Trigonal Ba3PtAu2P3 from first principles

This crystal was derived from BaPdAs (P-6m2) by replacing Pd by Au, then replacing 33.3% of the Au by Pt in an ordered pattern, then replacing As by P.

Structure relaxed by r2SCAN in our DFT code. Relaxed separately: the hybrid HSE06 (our DFT code), PBEsol (our DFT code) and the machine-learned potential PET-OMat-S.

Computing times, on virtual CPUs of a shared AMD EPYC server
Method | k-points | One run
r2SCAN (our DFT code) | 6×6×6 | 88 s on 1 CPU
PBEsol (our DFT code) | 6×6×6 | 42 s on 1 CPU
r2SCAN+rVV10 (VASP) | 6×6×6 | not given
SCAN+rVV10 (VASP) | 6×6×6 | not given
HSE06 (our DFT code) | 6×6×6 | 62 s on 8 CPUs
PET-OMat-S | n/a | under 1 s on 1 CPU
One run is the wall time to compute the 9-atom cell from scratch, at fixed geometry with those k-points, plus any analysis of its bands, orbitals and charges, which differs between methods.

The formation energy's elemental references include orthorhombic P. HSE06 tends to make a metal's bands too wide and its moments too large, so a GGA is often nearer to measurement. The density of states is a broadened average over interpolated bands, and can be 20% or more from the value at the Fermi level itself.

Trigonal, R32 (No. 155, hexagonal axes), with a = 7.478 Å, c = 14.107 Å
P 9e (0, 0.3220, 1/2)
Pt 3b (0, 0, 1/2)
Au 6c (0, 0, 0.1657)
Ba 9d (0, 0.6638, 0)

At 0 K, r2SCAN finds no imaginary vibration at the zone centre.

Property | r2SCAN | HSE06 | PBEsol | PET-OMat-S
Formation energy (eV/atom) | −1.097 | −1.036 | −0.989 | −0.929
Volume per atom (Å³) | 25.30 | 25.16 | 24.39 | 25.84
Bulk modulus (GPa) | n/a | 69 | 73 | 64
Density of states at E_F (states/eV per atom) | 0.16 | 0.14 | 0.17 | n/a
Shear modulus (GPa) | n/a | 36 | 37 | 29
Debye temperature from elasticity (K) | n/a | 240 | 242 | 215
Highest phonon at Γ (cm⁻¹) | 297 | 303 | 309 | 287

It has no band gap in r2SCAN. It has none in HSE06 either.